NaGeP (R3m)

The starting structure is a calculated one from the Alexandria database (agm003160868).

The geometry is from r2SCAN (VASP, 500 eV cutoff) under symmetry constraints. Single-point runs followed with the hybrid HSE06 (VASP).

Computing times, on virtual CPUs of a shared Intel Xeon server
Method | k-points | One run
r2SCAN (VASP) | 9×9×9 | not given
MS2 (GPAW) | 9×9×9 | 3.2 min on 4 CPUs
MS1 (VASP) | 9×9×9 | not given
PBE0 (VASP) | 5×5×5 | not given
HSE06 (VASP) | 5×5×5 | not given
RPA@r2SCAN (VASP) | n/a | not given
One run is the wall time to compute the 3-atom cell from scratch, at fixed geometry with those k-points, plus any analysis of its bands, orbitals and charges, which differs between methods. The RPA's time for a cell covers about twenty starts of its program, on the primitive cell and several k-meshes, which count as one run.

The formation energy's elemental references include orthorhombic P. A mobility here is the drift mobility that phonons alone allow, with no impurities, defects or alloy disorder; a Hall mobility can be 0.6 to 2 times that. It is from the Boltzmann equation at the r2SCAN geometry, with bands fitted to a separate HSE06 run and spin–orbit coupling added. The phonons and couplings are PBEsol's, as the program for them takes no meta-GGA. The phonons are adjusted to match the speeds of sound and zone-centre vibrations of r2SCAN (VASP), and PBEsol's permittivity is lowered by a rule tuned to measured ones. In tests with r2SCAN the mobility was 0.7 to 1.2 times the highest measured one for the purest crystals (Si, Ge, GaAs and InP). Across 33 crystals this ratio was typically 1.3, as it was with PBEsol, and between 0.8 and 5 in four cases out of five. A change of under about 10% can be numerical.

Property | Method and value
Band gap (eV) | r2SCAN gives 0.89, HSE06 gives 1.16
Formation energy (eV/atom) | r2SCAN gives −0.369
Volume per atom (Å³) | r2SCAN gives 21.53
Electron mobility at 300 K (mean over directions), in cm²/(V s) | r2SCAN gives 225

In r2SCAN the gap is indirect; the valence edge is mainly P p and Ge p. PBE0 typically makes a semiconductor's gap 0.5 eV too wide. The hybrid PBE0 in the program VASP disagrees on the band gap, giving 1.78 eV. All-electron LDA in the program FLEUR disagrees on the band gap, giving 0.45 eV.

At 0 K, r2SCAN finds no imaginary vibration at the zone centre. The RPA's numerical error is about 5 meV per atom in a crystal with a clear gap and 15 in one without, or at times three times that, so it doesn't resolve smaller differences. In RPA@r2SCAN (VASP), at the r2SCAN geometry, this crystal's formation energy from the elements is −0.369 eV/atom.

{"space_group": "R3m (No. 160, hexagonal axes)", "abc_angstrom": [3.633, 3.633, 16.955], "angles": [90, 90, 120], "sites": [["Na", "3a", 0, 0, 0.999], ["P", "3a", 0, 0, 0.7926], ["Ge", "3a", 0, 0, 0.1948]]}